Relaxed structures: K

The crystal structure of K was changed from bcc to fcc or hcp. The composition was held, and the atoms and the lattice relaxed within each structure's symmetry.

K (Fm-3m), relaxed in AM05 (SIESTA):
{"group": "Fm-3m", "cell": {"a": 6.304}, "sites": [["K", "4a", 0, 0, 0]]}

K (P63/mmc), relaxed in AM05 (SIESTA):
{"group": "P6_3/mmc", "cell": {"a": 4.454, "c": 7.289}, "sites": [["K", "2c", "1/3", "2/3", 0.25]]}
